Relaxed structures: YSc3InN5

Biaxial strain was applied to YSc3InN5 in the (0001) plane. Positive strain is tensile. The atoms and the rest of the lattice relaxed, so that the only stress is the imposed one.

YSc3InN5 (R3m), +1.2% biaxial strain in the (0001) plane, relaxed in PBEsol (VASP):
{"group": "R3m", "cell": {"a": 3.297, "c": 39.161}, "sites": [["In", "3a", 0, 0, 0.798], ["N", "3a", 0, 0, 0.0963], ["N", "3a", 0, 0, 0.3014], ["N", "3a", 0, 0, 0.4985], ["N", "3a", 0, 0, 0.6994], ["N", "3a", 0, 0, 0.9032], ["Sc", "3a", 0, 0, 0.0009], ["Sc", "3a", 0, 0, 0.3991], ["Sc", "3a", 0, 0, 0.6028], ["Y", "3a", 0, 0, 0.2005]]}

YSc3InN5 (R3m), +2.4% biaxial strain in the (0001) plane, relaxed in PBEsol (VASP):
{"group": "R3m", "cell": {"a": 3.336, "c": 38.915}, "sites": [["In", "3a", 0, 0, 0.202], ["N", "3a", 0, 0, 0.0969], ["N", "3a", 0, 0, 0.3006], ["N", "3a", 0, 0, 0.5015], ["N", "3a", 0, 0, 0.6987], ["N", "3a", 0, 0, 0.9038], ["Sc", "3a", 0, 0, 0.3971], ["Sc", "3a", 0, 0, 0.6008], ["Sc", "3a", 0, 0, 0.9991], ["Y", "3a", 0, 0, 0.7995]]}

YSc3InN5 (R3m), +3.6% biaxial strain in the (0001) plane, relaxed in PBEsol (VASP):
{"group": "R3m", "cell": {"a": 3.375, "c": 38.668}, "sites": [["In", "3a", 0, 0, 0.2019], ["N", "3a", 0, 0, 0.0971], ["N", "3a", 0, 0, 0.3006], ["N", "3a", 0, 0, 0.5015], ["N", "3a", 0, 0, 0.6987], ["N", "3a", 0, 0, 0.9038], ["Sc", "3a", 0, 0, 0.3971], ["Sc", "3a", 0, 0, 0.6007], ["Sc", "3a", 0, 0, 0.999], ["Y", "3a", 0, 0, 0.7995]]}

YSc3InN5 (R3m), +3.6% biaxial strain in the (0001) plane, other dimensions held, relaxed in PBEsol (VASP):
{"group": "R3m", "cell": {"a": 3.375, "c": 39.407}, "sites": [["In", "3a", 0, 0, 0.2019], ["N", "3a", 0, 0, 0.0971], ["N", "3a", 0, 0, 0.3006], ["N", "3a", 0, 0, 0.5014], ["N", "3a", 0, 0, 0.6988], ["N", "3a", 0, 0, 0.9038], ["Sc", "3a", 0, 0, 0.3972], ["Sc", "3a", 0, 0, 0.6007], ["Sc", "3a", 0, 0, 0.9991], ["Y", "3a", 0, 0, 0.7995]]}
